Relaxed structures: CaC2

The crystal structure of CaC2 was changed from I4/mmm to P-1 (form 1), P-1 (form 2), C2/c or C2/m. The composition was held, and the atoms and the lattice relaxed within each structure's symmetry.

CaC2 (P-1), started as P-1 (form 2), relaxed in PBEsol (VASP):
{"group": "P-1", "cell": {"a": 3.789, "b": 3.926, "c": 7.146, "alpha": 82.06, "beta": 86.46, "gamma": 63.87}, "sites": [["C", "2i", 0.1264, 0.3896, 0.0607], ["C", "2i", 0.4177, 0.6343, 0.4351], ["Ca", "2i", 0.2371, 0.9865, 0.7519]]}

CaC2 (C2/c), relaxed in PBEsol (VASP):
{"group": "C2/c", "cell": {"a": 6.53, "b": 4.086, "c": 7.3, "beta": 106.0}, "sites": [["C", "8f", 0.2147, 0.3603, 0.9392], ["Ca", "4e", 0, 0.1721, 0.25]]}

CaC2 (C2/m), relaxed in PBEsol (VASP):
{"group": "C2/m", "cell": {"a": 7.077, "b": 3.781, "c": 7.357, "beta": 106.89}, "sites": [["C", "4i", 0.0492, 0.5, 0.941], ["C", "4i", 0.0803, 0, 0.5655], ["Ca", "4i", 0.2008, 0, 0.2466]]}
